Computed properties of CdSn2GeO4 (Cm)

CdSn2GeO4 was modelled from MgSn2GeO4 (Cm; itself made from SnO by substitution) by replacing Mg by Cd.

Method
The geometry is from rev-vdW-DF2 (VASP, 520 eV cutoff) under symmetry constraints. Single-point runs followed with G0W0@PBE (VASP), GLLB-SC (GPAW) and the hybrid HSE06@PBE (GPAW).

Computing times, on virtual CPUs of a shared server
Method | k-points | One run
rev-vdW-DF2 (VASP) | 7×7×3 | not given
GLLB-SC (GPAW) | 7×7×3 | 2.5 min on 2 CPUs
HSE06@PBE (GPAW) | 4×4×2 | 2.6 min on 4 CPUs
G0W0@PBE (VASP) | 3×3×1 | not given
One run is the wall time to compute the 8-atom cell from scratch, at fixed geometry with those k-points, plus any analysis of its bands, orbitals and charges, which differs between methods.

A machine-learned potential finds that this structure, once disturbed, distorts and gains at least 11 meV per atom. The G0W0@PBE k-mesh misses a band edge, which was reached by a step of 0.35 eV along the rev-vdW-DF2 bands. In GLLB-SC, the valence edge lies off the points of symmetry and was only roughly located, which at times puts the hole mass 10% or more off.

Properties
Property | Method and value
Band gap (eV) | rev-vdW-DF2 gives 0.90, G0W0@PBE gives 1.60, GLLB-SC gives 1.89, HSE06@PBE gives 1.55
Formation energy (eV/atom) | rev-vdW-DF2 gives −1.255
Volume per atom (Å³) | rev-vdW-DF2 gives 17.65
Harmonic-mean electron mass (m_e) | rev-vdW-DF2 gives 0.584, GLLB-SC gives 0.703
Harmonic-mean hole mass (m_e) | GLLB-SC gives 1.56

In rev-vdW-DF2 the gap is indirect.

Structure
The crystal is monoclinic (Cm). Its primitive cell in POSCAR format:
CdSn2GeO4
1.0
2.7297 -2.7487 0.4514
2.7297 2.7487 0.4514
1.5573 0 9.6646
O Cd Ge Sn
4 1 1 2
Direct
0.5973 0.128 0.2421
0.354 0.8546 0.767
0.8546 0.354 0.767
0.128 0.5973 0.2421
0.4221 0.4221 0.6472
0.2715 0.2715 0.1155
0.796 0.796 0.8732
0.5764 0.5764 0.3458

Cd has 4 O at 2.25 Å; Sn has 4 O at 2.16 to 2.20 Å.